Relaxed structures: Co2Ge

A uniaxial stress strained Co2Ge along [100]. Positive strain is tensile. The atoms and the rest of the lattice relaxed, so that the only stress is the imposed one.

Co2Ge (Pnma), -0.75% uniaxial strain along [100], spin-polarized, relaxed in PBE (VASP):
{"group": "Pnma", "cell": {"a": 5.0, "b": 3.843, "c": 7.227}, "sites": [["Co", "4c", 0.0369, 0.75, 0.7779], ["Co", "4c", 0.1757, 0.75, 0.4374], ["Ge", "4c", 0.2026, 0.75, 0.106]]}

Co2Ge (Pnma), -1.5% uniaxial strain along [100], spin-polarized, relaxed in PBE (VASP):
{"group": "Pnma", "cell": {"a": 4.962, "b": 3.85, "c": 7.242}, "sites": [["Co", "4c", 0.037, 0.75, 0.7775], ["Co", "4c", 0.1767, 0.75, 0.4375], ["Ge", "4c", 0.2015, 0.75, 0.106]]}

Co2Ge (Pnma), -2.25% uniaxial strain along [100], spin-polarized, relaxed in PBE (VASP):
{"group": "Pnma", "cell": {"a": 4.924, "b": 3.856, "c": 7.258}, "sites": [["Co", "4c", 0.0372, 0.75, 0.7771], ["Co", "4c", 0.1775, 0.75, 0.4377], ["Ge", "4c", 0.2005, 0.75, 0.1062]]}

Co2Ge (Pnma), -2.25% uniaxial strain along [100], other dimensions held, spin-polarized, relaxed in PBE (VASP):
{"group": "Pnma", "cell": {"a": 4.924, "b": 3.836, "c": 7.214}, "sites": [["Co", "4c", 0.0374, 0.75, 0.7771], ["Co", "4c", 0.1769, 0.75, 0.4371], ["Ge", "4c", 0.2004, 0.75, 0.1057]]}
